Relaxed structures: HfRh3

Biaxial strain was applied to HfRh3 in the (001) plane. Positive strain is tensile. The atoms and the rest of the lattice relaxed, so that the only stress is the imposed one.

HfRh3 (Pm-3m), -1.2% biaxial strain in the (001) plane, relaxed in PBEsol:
{"group": "P4/mmm", "cell": {"a": 3.848, "c": 3.943}, "sites": [["Hf", "1a", 0, 0, 0], ["Rh", "1c", 0.5, 0.5, 0], ["Rh", "2e", 0, 0.5, 0.5]]}

HfRh3 (Pm-3m), -2.4% biaxial strain in the (001) plane, relaxed in PBEsol:
{"group": "P4/mmm", "cell": {"a": 3.801, "c": 3.994}, "sites": [["Hf", "1a", 0, 0, 0], ["Rh", "1c", 0.5, 0.5, 0], ["Rh", "2e", 0, 0.5, 0.5]]}

HfRh3 (Pm-3m), -3.6% biaxial strain in the (001) plane, relaxed in PBEsol:
{"group": "P4/mmm", "cell": {"a": 3.754, "c": 4.046}, "sites": [["Hf", "1a", 0, 0, 0], ["Rh", "1c", 0.5, 0.5, 0], ["Rh", "2e", 0, 0.5, 0.5]]}

HfRh3 (Pm-3m), -3.6% biaxial strain in the (001) plane, other dimensions held, relaxed in PBEsol:
{"group": "P4/mmm", "cell": {"a": 3.754, "c": 3.894}, "sites": [["Hf", "1a", 0, 0, 0], ["Rh", "1c", 0.5, 0.5, 0], ["Rh", "2e", 0, 0.5, 0.5]]}
